Relaxed structures: CuSO4

One point defect at a time was put into CuSO4: S vacancy; Cu vacancy; Cu interstitial. The perfect cell has 48 atoms. Its lattice was held, and the atoms relaxed.

CuSO4 (Pnma), spin-polarized, not the ground state, relaxed in r2SCAN:
{"group": "Pnma", "cell": {"a": 8.401, "b": 6.647, "c": 4.863}, "sites": [["Cu", "4a", 0, 0, 0], ["O", "4c", 0.1316, 0.25, 0.7351], ["O", "4c", 0.1353, 0.75, 0.9319], ["O", "8d", 0.1313, 0.0647, 0.3097], ["S", "4c", 0.183, 0.25, 0.4495]]}

A neutral Cu vacancy in CuSO4 (Pnma), 48-atom cell, spin-polarized, not the ground state, relaxed in PBEsol (doubtful):
{"group": "P-1", "cell": {"a": 8.227, "b": 8.227, "c": 8.393, "alpha": 90.0, "beta": 90.0, "gamma": 107.17}, "sites": [["Cu", "1a", 0, 0, 0], ["Cu", "1e", 0.5, 0.5, 0], ["Cu", "1g", 0, 0.5, 0.5], ["Cu", "2i", 0.2503, 0.7525, 0.0014], ["Cu", "2i", 0.2505, 0.2442, 0.5014], ["O", "2i", 0.0054, 0.2622, 0.1354], ["O", "2i", 0.0055, 0.2434, 0.63], ["O", "2i", 0.1201, 0.0611, 0.3665], ["O", "2i", 0.1261, 0.5678, 0.1324], ["O", "2i", 0.1472, 0.9066, 0.1289], ["O", "2i", 0.1616, 0.413, 0.3677], ["O", "2i", 0.1905, 0.1362, 0.8958], ["O", "2i", 0.193, 0.6259, 0.6267], ["O", "2i", 0.3047, 0.8699, 0.3595], ["O", "2i", 0.3133, 0.3808, 0.1324], ["O", "2i", 0.3184, 0.0885, 0.6453], ["O", "2i", 0.3395, 0.5893, 0.8657], ["O", "2i", 0.3692, 0.9392, 0.8734], ["O", "2i", 0.3742, 0.4326, 0.6319], ["O", "2i", 0.4913, 0.2448, 0.8699], ["O", "2i", 0.4976, 0.2624, 0.367], ["S", "2i", 0.1452, 0.8961, 0.318], ["S", "2i", 0.15, 0.4042, 0.1846], ["S", "2i", 0.3437, 0.1027, 0.8205], ["S", "2i", 0.3552, 0.5994, 0.6806]]}

A neutral Cu interstitial in CuSO4 (Pnma), 48-atom cell, spin-polarized, not the ground state, relaxed in r2SCAN:
49
Lattice="0 6.6468 4.8632 0 -6.6468 4.8632 8.4011 0 0" pbc="T T T"
Cu 0.084 -0.003 0.101
O 3.103 0.466 0.891
O 1.059 -1.662 1.238
O 5.444 -1.662 1.22
O 7.32 0.502 1.541
O 5.348 1.704 2.108
S 6.854 1.699 2.238
Cu 4.176 0.027 2.416
Cu 4.129 3.285 2.481
S 1.55 -1.662 2.621
O 3.07 -1.662 2.644
O 1.139 -2.895 3.298
O 1.139 -0.428 3.298
O 1.186 3.753 3.439
O 7.263 1.708 3.632
O 3.093 -4.956 3.684
O 3.093 1.632 3.684
O 5.27 -2.893 3.94
O 5.27 -0.431 3.94
O 5.206 3.756 4.019
O 7.278 -1.662 4.414
O 7.227 4.985 4.387
S 5.761 -1.662 4.553
S 5.697 4.985 4.66
Cu 8.386 -3.37 4.769
Cu 8.386 0.047 4.769
Cu 0.084 3.327 4.964
S 2.672 -4.947 5.081
S 2.672 1.624 5.081
O 1.154 -4.944 5.183
O 1.154 1.621 5.183
O 3.124 -3.717 5.745
O 3.124 0.394 5.745
O 3.103 2.857 5.754
O 5.449 -1.662 6.002
O 0.953 -1.662 6.26
O 7.338 -3.687 6.438
O 7.338 0.364 6.438
O 7.32 2.821 6.404
O 5.348 1.62 6.971
Cu 7.187 -1.662 7.125
S 6.854 1.624 7.102
Cu 4.129 0.039 7.344
Cu 4.176 3.296 7.279
O 3.07 -1.662 7.522
S 1.563 -1.662 7.597
O 1.186 -0.43 8.302
O 7.263 1.615 8.496
O 5.206 -0.433 8.882

A neutral Cu interstitial in CuSO4 (Pnma), 48-atom cell, spin-polarized, not the ground state, relaxed in PBEsol:
49
Lattice="0 6.6211 4.8839 0 -6.6211 4.8839 8.3931 0 0" pbc="T T T"
Cu 0.087 -0.009 0.107
O 3.113 0.451 0.889
O 1.046 -1.655 1.239
O 7.315 0.496 1.543
O 5.333 1.698 2.111
S 6.848 1.693 2.255
Cu 4.166 0.03 2.433
Cu 4.119 3.268 2.491
S 1.54 -1.655 2.633
O 3.073 -1.655 2.659
O 1.131 -2.899 3.309
O 1.131 -0.412 3.309
O 1.196 3.723 3.472
O 3.083 -4.935 3.694
O 3.083 1.625 3.694
O 7.256 1.695 3.658
O 5.254 -2.894 3.965
O 5.254 -0.417 3.965
O 5.19 3.727 4.029
O 7.286 -1.655 4.404
O 7.233 4.966 4.355
S 5.761 -1.655 4.568
S 5.689 4.966 4.662
Cu 8.374 -3.362 4.789
Cu 8.374 0.051 4.789
Cu 0.087 3.32 4.991
S 2.673 -4.929 5.103
S 2.673 1.618 5.103
O 1.143 -4.926 5.226
O 1.143 1.616 5.226
O 3.13 -3.689 5.764
O 3.13 0.378 5.764
O 3.113 2.86 5.773
O 5.474 -1.655 6.034
O 5.467 4.966 6.098
O 0.913 -1.655 6.309
O 7.315 2.815 6.427
O 7.341 -3.654 6.478
O 7.341 0.344 6.478
O 5.333 1.612 6.995
Cu 7.188 -1.655 7.133
S 6.848 1.618 7.139
Cu 4.166 3.281 7.317
Cu 4.119 0.043 7.375
O 3.071 -1.655 7.537
S 1.556 -1.655 7.645
O 1.196 -0.413 8.356
O 7.256 1.616 8.542
O 5.19 -0.416 8.913
